Relaxed structures: AgInSe2

In AgInSe2 at 1.5 GPa, every In atom was replaced by B, Al, Ga or Tl. Each began in the structure of AgInSe2, and the atoms and the lattice relaxed at 1.5 GPa within its symmetry.

AgBSe2 (I-42d), at 1.5 GPa, relaxed in PBEsol (GPAW):
{"group": "I-42d", "cell": {"a": 5.66, "c": 9.14}, "sites": [["Ag", "4a", 0, 0, 0], ["B", "4b", 0, 0, 0.5], ["Se", "8d", 0.1743, 0.25, 0.625]]}

AgAlSe2 (I-42d), at 1.5 GPa, relaxed in PBEsol (GPAW):
{"group": "I-42d", "cell": {"a": 5.872, "c": 10.938}, "sites": [["Ag", "4a", 0, 0, 0], ["Al", "4b", 0, 0, 0.5], ["Se", "8d", 0.2211, 0.25, 0.625]]}

AgGaSe2 (I-42d), at 1.5 GPa, relaxed in PBEsol (GPAW):
{"group": "I-42d", "cell": {"a": 5.888, "c": 11.04}, "sites": [["Ag", "4a", 0, 0, 0], ["Ga", "4b", 0, 0, 0.5], ["Se", "8d", 0.2271, 0.25, 0.625]]}

AgTlSe2 (I-42d), at 1.5 GPa, relaxed in PBEsol (GPAW):
{"group": "I-42d", "cell": {"a": 6.038, "c": 12.088}, "sites": [["Ag", "4a", 0, 0, 0], ["Se", "8d", 0.2368, 0.25, 0.125], ["Tl", "4b", 0, 0, 0.5]]}
